Relaxed structures: Rh5NiIn6

Films of Rh5NiIn6 with (001) faces were cut to different thicknesses. Each has the bulk's composition, and bare surfaces. Indices refer to the conventional cell of the ordered crystal (P2/m). On the cubic axes of the simpler crystal in which Ni and Rh aren't told apart, (001) is of the type {110}. The in-plane lattice was held at the bulk's, and all atoms relaxed.

Rh5NiIn6 (P2/m), relaxed in r2SCAN+rVV10:
{"group": "P2/m", "cell": {"a": 4.574, "b": 6.178, "c": 7.035, "beta": 103.83}, "sites": [["In", "2j", 0.5, 0.247, 0], ["In", "4o", 0.1712, 0.2487, 0.3309], ["Ni", "1a", 0, 0, 0], ["Rh", "1b", 0, 0.5, 0], ["Rh", "2m", 0.323, 0, 0.6675], ["Rh", "2n", 0.3278, 0.5, 0.6665]]}

The (001) surface of Rh5NiIn6 (P2/m), 6.8 Å film, relaxed in r2SCAN:
12
Lattice="4.5931 0 0 0 6.2014 0 0 0 17.5508" pbc="T T F"
In 1.645 1.551 6.351
In 1.645 4.65 6.351
Rh 3.942 0 6.646
Rh 3.942 3.101 6.631
Ni 1.645 0 8.775
In 3.942 1.545 8.775
Rh 1.645 3.101 8.775
In 3.942 4.656 8.775
Rh 3.942 0 10.905
Rh 3.942 3.101 10.92
In 1.645 1.551 11.2
In 1.645 4.65 11.2

The (001) surface of Rh5NiIn6 (P2/m), 6.8 Å film, relaxed in PBEsol:
12
Lattice="4.5765 0 0 0 6.1593 0 0 0 17.5508" pbc="T T F"
In 1.64 1.54 6.36
In 1.64 4.619 6.36
Rh 3.928 0 6.647
Rh 3.928 3.08 6.639
Ni 1.64 0 8.775
In 3.928 1.532 8.775
Rh 1.64 3.08 8.775
In 3.928 4.628 8.775
Rh 3.928 0 10.903
Rh 3.928 3.08 10.912
In 1.639 1.54 11.19
In 1.639 4.619 11.19

The (001) surface of Rh5NiIn6 (P2/m), 6.8 Å film, relaxed in r2SCAN+rVV10:
12
Lattice="4.574 0 0 0 6.1774 0 0 0 17.5508" pbc="T T F"
In 1.639 1.545 6.356
In 1.639 4.633 6.356
Rh 3.926 0 6.65
Rh 3.926 3.089 6.636
Ni 1.639 0 8.775
In 3.926 1.538 8.775
Rh 1.639 3.089 8.775
In 3.926 4.639 8.775
Rh 3.926 0 10.901
Rh 3.926 3.089 10.915
In 1.639 1.545 11.195
In 1.639 4.633 11.195

The (001) surface of Rh5NiIn6 (P2/m), 13.7 Å film, relaxed in r2SCAN:
24
Lattice="4.5931 0 0 0 6.2014 0 0 0 24.3825" pbc="T T F"
In 1.432 1.544 6.32
In 1.432 4.657 6.32
Rh 3.73 3.101 6.647
Rh 3.738 0 6.653
Ni 1.38 0 8.781
In 3.671 1.537 8.784
Rh 1.382 3.101 8.806
In 3.671 4.665 8.784
In 1.334 1.538 11.026
In 1.334 4.663 11.026
Rh 3.625 0 11.056
Rh 3.63 3.101 11.06
Rh 1.311 0 13.327
Rh 1.307 3.101 13.322
In 3.603 1.538 13.356
In 3.603 4.663 13.356
Ni 3.556 0 15.602
In 1.265 1.537 15.598
Rh 3.555 3.101 15.577
In 1.265 4.665 15.598
Rh 1.199 0 17.73
Rh 1.207 3.101 17.736
In 3.505 1.544 18.063
In 3.505 4.657 18.063

The (001) surface of Rh5NiIn6 (P2/m), 13.7 Å film, relaxed in PBEsol:
24
Lattice="4.5765 0 0 0 6.1593 0 0 0 24.3825" pbc="T T F"
In 1.448 1.535 6.343
In 1.448 4.625 6.343
Rh 3.746 0 6.672
Rh 3.737 3.08 6.672
Ni 1.39 0 8.78
In 3.672 1.524 8.804
Rh 1.391 3.08 8.81
In 3.672 4.636 8.804
In 1.333 1.528 11.026
In 1.333 4.632 11.026
Rh 3.616 0 11.07
Rh 3.621 3.08 11.065
Rh 1.303 0 13.313
Rh 1.298 3.08 13.317
In 3.586 1.528 13.357
In 3.586 4.632 13.357
Ni 3.528 0 15.602
In 1.247 1.524 15.579
Rh 3.527 3.08 15.572
In 1.247 4.636 15.579
Rh 1.173 0 17.711
Rh 1.181 3.08 17.71
In 3.471 1.535 18.04
In 3.471 4.625 18.04

The (001) surface of Rh5NiIn6 (P2/m), 13.7 Å film, relaxed in r2SCAN+rVV10:
24
Lattice="4.574 0 0 0 6.1774 0 0 0 24.3825" pbc="T T F"
In 1.417 1.538 6.339
In 1.417 4.639 6.339
Rh 3.713 0 6.673
Rh 3.706 3.089 6.668
Ni 1.371 0 8.789
In 3.653 1.529 8.801
Rh 1.372 3.089 8.814
In 3.653 4.648 8.801
In 1.328 1.532 11.029
In 1.328 4.646 11.029
Rh 3.61 0 11.064
Rh 3.614 3.089 11.067
Rh 1.306 0 13.318
Rh 1.302 3.089 13.316
In 3.588 1.532 13.354
In 3.588 4.646 13.354
Ni 3.545 0 15.593
In 1.263 1.529 15.582
Rh 3.544 3.089 15.568
In 1.263 4.648 15.582
Rh 1.203 0 17.71
Rh 1.21 3.089 17.714
In 3.498 1.538 18.043
In 3.498 4.639 18.043

The (001) surface of Rh5NiIn6 (P2/m), 20.5 Å film, relaxed in r2SCAN:
36
Lattice="4.5931 0 0 0 6.2014 0 0 0 31.2141" pbc="T T F"
In 1.517 1.544 6.302
In 1.517 4.658 6.302
Rh 3.829 0 6.636
Rh 3.817 3.101 6.629
Ni 1.44 0 8.766
In 3.725 1.536 8.768
Rh 1.442 3.101 8.779
In 3.725 4.665 8.768
Rh 3.651 0 11.039
In 1.355 1.54 11.013
Rh 3.661 3.101 11.034
In 1.355 4.661 11.013
Rh 1.273 0 13.332
In 3.537 1.545 13.336
Rh 1.25 3.101 13.311
In 3.537 4.656 13.336
Ni 3.291 0 15.607
In 0.994 1.537 15.607
Rh 3.291 3.101 15.607
In 0.994 4.665 15.607
Rh 0.716 0 17.882
In 3.045 1.545 17.878
Rh 0.739 3.101 17.903
In 3.045 4.656 17.878
Rh 2.931 0 20.175
In 0.634 1.54 20.201
Rh 2.921 3.101 20.18
In 0.634 4.661 20.201
Ni 0.549 0 22.448
In 2.857 1.536 22.446
Rh 0.546 3.101 22.435
In 2.857 4.665 22.446
Rh 2.753 0 24.578
Rh 2.765 3.101 24.585
In 0.472 1.544 24.912
In 0.472 4.658 24.912

The (001) surface of Rh5NiIn6 (P2/m), 20.5 Å film, relaxed in PBEsol:
36
Lattice="4.5765 0 0 0 6.1593 0 0 0 31.2141" pbc="T T F"
In 1.556 1.534 6.342
In 1.556 4.625 6.342
Rh 3.858 0 6.672
Rh 3.847 3.08 6.671
Ni 1.473 0 8.785
In 3.748 1.524 8.803
Rh 1.474 3.08 8.801
In 3.748 4.636 8.803
In 1.377 1.529 11.031
In 1.377 4.63 11.031
Rh 3.664 0 11.066
Rh 3.674 3.08 11.055
Rh 1.279 0 13.339
In 3.537 1.535 13.348
Rh 1.257 3.08 13.323
In 3.537 4.625 13.348
Ni 3.279 0 15.607
In 0.991 1.524 15.607
Rh 3.279 3.08 15.607
In 0.991 4.635 15.607
Rh 0.702 0 17.875
In 3.021 1.535 17.866
Rh 0.725 3.08 17.891
In 3.021 4.625 17.866
Rh 2.894 0 20.148
In 0.605 1.529 20.184
Rh 2.884 3.08 20.159
In 0.605 4.63 20.184
Ni 0.509 0 22.43
In 2.81 1.524 22.411
Rh 0.507 3.08 22.413
In 2.81 4.636 22.411
Rh 2.7 0 24.542
Rh 2.711 3.08 24.543
In 0.426 1.534 24.872
In 0.426 4.625 24.872

The (001) surface of Rh5NiIn6 (P2/m), 20.5 Å film, relaxed in r2SCAN+rVV10:
36
Lattice="4.574 0 0 0 6.1774 0 0 0 31.2141" pbc="T T F"
In 1.457 1.538 6.338
In 1.457 4.64 6.338
Rh 3.754 0 6.673
Rh 3.747 3.089 6.669
Ni 1.4 0 8.791
In 3.678 1.529 8.802
Rh 1.402 3.089 8.805
In 3.678 4.649 8.802
In 1.333 1.533 11.032
In 1.333 4.644 11.032
Rh 3.622 0 11.063
Rh 3.628 3.089 11.057
Rh 1.259 0 13.339
In 3.516 1.538 13.349
Rh 1.238 3.089 13.32
In 3.516 4.639 13.349
Ni 3.277 0 15.607
In 0.99 1.529 15.607
Rh 3.277 3.089 15.607
In 0.99 4.649 15.607
Rh 0.721 0 17.875
In 3.039 1.538 17.865
Rh 0.742 3.089 17.894
In 3.039 4.639 17.865
Rh 2.932 0 20.151
In 0.648 1.533 20.183
Rh 2.927 3.089 20.157
In 0.648 4.644 20.183
Ni 0.581 0 22.424
In 2.877 1.529 22.412
Rh 0.578 3.089 22.41
In 2.877 4.649 22.412
Rh 2.8 0 24.541
Rh 2.808 3.089 24.545
In 0.524 1.538 24.876
In 0.524 4.64 24.876
